Orthorhombic Pb2SnZr3O9 from first principles

This crystal was modelled from Pb2SnTi3O9 (Cmmm; itself made from PbTiO3 by substitution) by replacing Ti by Zr.

VASP relaxed the cell in r2SCAN, with PBE PAW potentials (O, Zr_sv, Sn_d, Pb_d), a 520 eV cutoff, Gaussian smearing of 0.1 eV. That geometry also served for G0W0@r2SCAN (VASP).

Computing times, on virtual CPUs of a shared Intel Xeon server
Method | k-points | One run
r2SCAN (VASP) | 6×6×8 | 3.2 min on 16 CPUs
HSE06 (VASP) | 3×3×4 | 36 min on 16 CPUs
G0W0@r2SCAN (VASP) | 3×3×4 | 67 min on 16 CPUs
evGW@r2SCAN (VASP) | 2×2×3 | 28 min on 16 CPUs
One run is the wall time to compute the 15-atom cell from scratch, at fixed geometry with those k-points, plus any analysis of its bands, orbitals and charges, which differs between methods.

A machine-learned potential finds that this structure, once disturbed, distorts and gains at least 76 meV per atom. The G0W0@r2SCAN k-mesh misses a band edge, which was reached by a step of 0.12 eV along the r2SCAN bands. Spin-orbit coupling is left out of the properties listed below, though the crystal holds Pb. Optical values are for the mean permittivity over polarisations, from direct transitions, broadened by 0.1 eV or more, and lack excitons, local fields and phonons. They have a k-mesh of their own (8×8×12), which can leave them a few per cent off. For G0W0@r2SCAN they come from the transitions of r2SCAN, all moved by the difference between the direct gaps, which can jump by a few tenths of an eV where that gap changes its k-point or its bands. The onset of absorption is not the band gap. In tests on known crystals, it was typically 23% too low in PBEsol and 8% too low in r2SCAN.

data_Pb2SnZr3O9
_symmetry_space_group_name_H-M 'Cmmm'
_symmetry_Int_Tables_number 65
_cell_length_a 5.891
_cell_length_b 17.681
_cell_length_c 4.144
_cell_angle_alpha 90
_cell_angle_beta 90
_cell_angle_gamma 90
loop_
_atom_site_label
_atom_site_fract_x
_atom_site_fract_y
_atom_site_fract_z
O1 0.25 0.25 0.5
O2 0.2438 0.0842 0.5
O3 0 0.3464 0
O4 0 0 0
Zr1 0 0.3317 0.5
Zr2 0 0 0.5
Sn1 0 0.5 0
Pb1 0 0.1546 0

Method | Band gap (eV) | Formation energy (eV/atom) | Volume per atom (Å³) | Onset of strong absorption (10 per μm), in eV
r2SCAN | 2.55 | −2.649 | 14.39 | 3.47
G0W0@r2SCAN | 2.81 | n/a | n/a | 3.72

In r2SCAN the gap is nearly direct; the valence edge is mainly O p; the conduction edge is mainly Sn p and Pb p. evGW@r2SCAN tends to overestimate gaps. The self-consistent evGW@r2SCAN in the program VASP gives a band gap of 2.76 eV.

At 0 K, the machine-learned potential MACE-MPA-0 finds it unstable, with imaginary vibration at the zone centre (down to 150i cm⁻¹).